Relaxed structures: TaNbC2

In TaNbC2, one Ta atom in 9 was replaced by V, Mo or Pb. All runs used one cell of 36 atoms, in which the atoms and the lattice relaxed.

TaNbC2 (P3m1), relaxed in PBEsol (VASP):
{"group": "P3m1", "cell": {"a": 3.027, "c": 5.718}, "sites": [["C", "1c", "2/3", "1/3", 0.249], ["C", "1c", "2/3", "1/3", 0.7508], ["Nb", "1b", "1/3", "2/3", 0.5001], ["Ta", "1b", "1/3", "2/3", 0.0001]]}

V substituting for Ta in TaNbC2 (P3m1), 1 in 9, relaxed in PBEsol (VASP):
{"group": "R3m", "cell": {"a": 9.052, "c": 17.088}, "sites": [["C", "9b", 0.109, 0.2179, 0.1923], ["C", "9b", 0.109, 0.218, 0.0296], ["C", "9b", 0.1102, 0.5551, 0.0277], ["C", "9b", 0.1105, 0.5552, 0.1936], ["C", "9b", 0.1109, 0.5555, 0.5284], ["C", "9b", 0.1111, 0.5555, 0.3617], ["Nb", "3a", 0, 0, 0.2732], ["Nb", "3a", 0, 0, 0.6116], ["Nb", "3a", 0, 0, 0.9485], ["Nb", "18c", 0.0001, 0.3329, 0.6111], ["Ta", "3a", 0, 0, 0.4426], ["Ta", "3a", 0, 0, 0.7798], ["Ta", "18c", 0.0003, 0.3306, 0.1111], ["V", "3a", 0, 0, 0.1112]]}

Mo substituting for Ta in TaNbC2 (P3m1), 1 in 9, relaxed in PBEsol (VASP):
{"group": "R3m", "cell": {"a": 9.055, "c": 17.145}, "sites": [["C", "9b", 0.1097, 0.2195, 0.0289], ["C", "9b", 0.1098, 0.2197, 0.1933], ["C", "9b", 0.1108, 0.5554, 0.0284], ["C", "9b", 0.1108, 0.2216, 0.6945], ["C", "9b", 0.1109, 0.5554, 0.1936], ["C", "9b", 0.1109, 0.2219, 0.8613], ["Mo", "3a", 0, 0, 0.1112], ["Nb", "3a", 0, 0, 0.2768], ["Nb", "3a", 0, 0, 0.6112], ["Nb", "3a", 0, 0, 0.9454], ["Nb", "18c", 0.0002, 0.3331, 0.6111], ["Ta", "3a", 0, 0, 0.4441], ["Ta", "3a", 0, 0, 0.7779], ["Ta", "18c", 0.0035, 0.3363, 0.7778]]}

Pb substituting for Ta in TaNbC2 (P3m1), 1 in 9, relaxed in PBEsol (VASP):
{"group": "R3m", "cell": {"a": 9.15, "c": 17.225}, "sites": [["C", "9b", 0.0794, 0.5397, 0.8656], ["C", "9b", 0.0806, 0.5403, 0.6924], ["C", "9b", 0.1097, 0.2194, 0.6953], ["C", "9b", 0.1106, 0.2213, 0.3607], ["C", "9b", 0.1106, 0.2213, 0.8605], ["C", "9b", 0.111, 0.5555, 0.1925], ["Nb", "3a", 0, 0, 0.2796], ["Nb", "3a", 0, 0, 0.611], ["Nb", "3a", 0, 0, 0.9422], ["Nb", "18c", 0.0052, 0.3366, 0.6111], ["Pb", "3a", 0, 0, 0.1113], ["Ta", "3a", 0, 0, 0.444], ["Ta", "3a", 0, 0, 0.7768], ["Ta", "18c", 0.0015, 0.3295, 0.4446]]}
